Computed properties of Co5Ir2 (C2/m)

This crystal was modelled from Co5Ni2 (C2/m) by replacing Ni by Pd, then replacing Pd by Ir.

The geometry is from PBEsol (GPAW, 650 eV cutoff) under symmetry constraints. Single-point runs followed with r2SCAN (VASP) and BEEF-vdW (VASP). Values from the machine-learned potential PET-OMat-S follow a separate relaxation.

Computing times, on virtual CPUs of a shared Intel Xeon server
Method | k-points | One run
PBEsol (GPAW) | 11×11×7 | 9.7 min on 8 CPUs
BEEF-vdW (VASP) | 11×11×7 | not given
r2SCAN (VASP) | 11×11×7 | not given
PET-OMat-S | n/a | under 1 s on 1 CPU
PBEsol+DMFT (w2dynamics) | 10×10×6 | not given
One run is the wall time to compute the 7-atom cell from scratch, at fixed geometry with those k-points, plus any analysis of its bands, orbitals and charges, which differs between methods. DMFT's k-points and times are for primitive cells, which can have fewer atoms, and one run covers its bands and all the iterations of its loop.

BEEF-vdW is a GGA with nonlocal correlation for dispersion forces, fitted with surface chemistry in mind. The density of states is a broadened average over interpolated bands, and can be 20% or more from the value at the Fermi level itself. The spins were started parallel, and another order may lie lower.

Monoclinic, C2/m (No. 12), with a = 7.962 Å, b = 3.546 Å, c = 5.673 Å, β = 97.9°
Co 2a (0, 0, 0), 4i (0.144, 0, 0.426), 4i (0.715, 0, 0.142)
Ir 4i (0.427, 0, 0.281)

At 0 K, PET-OMat-S finds no imaginary vibration in a supercell of 56 atoms. In PBEsol it is unstable against its elements.

Formation energy (eV/atom): PBEsol gives 0.043, PET-OMat-S gives 0.040
Spin moment per atom (μB): PBEsol gives 0.67, r2SCAN gives 1.58, BEEF-vdW gives 0.99
Volume per atom (Å³): PBEsol gives 11.33, PET-OMat-S gives 11.80
Bulk modulus (GPa): PET-OMat-S gives 85
Density of states at E_F (states/eV per atom): PBEsol gives 1.59, r2SCAN gives 0.98, BEEF-vdW gives 1.57

It has no band gap in PBEsol, and the states at the Fermi level are mainly Co d and Ir d. Dynamical mean-field theory (PBEsol+DMFT in w2dynamics; U = 7.3 eV and J = 0.88 eV on Co d) describes the paramagnet at 600 K. Such results depend on U and J. The paramagnet is a Fermi liquid. It has a mass enhancement of 1.7 and no large unscreened d moment.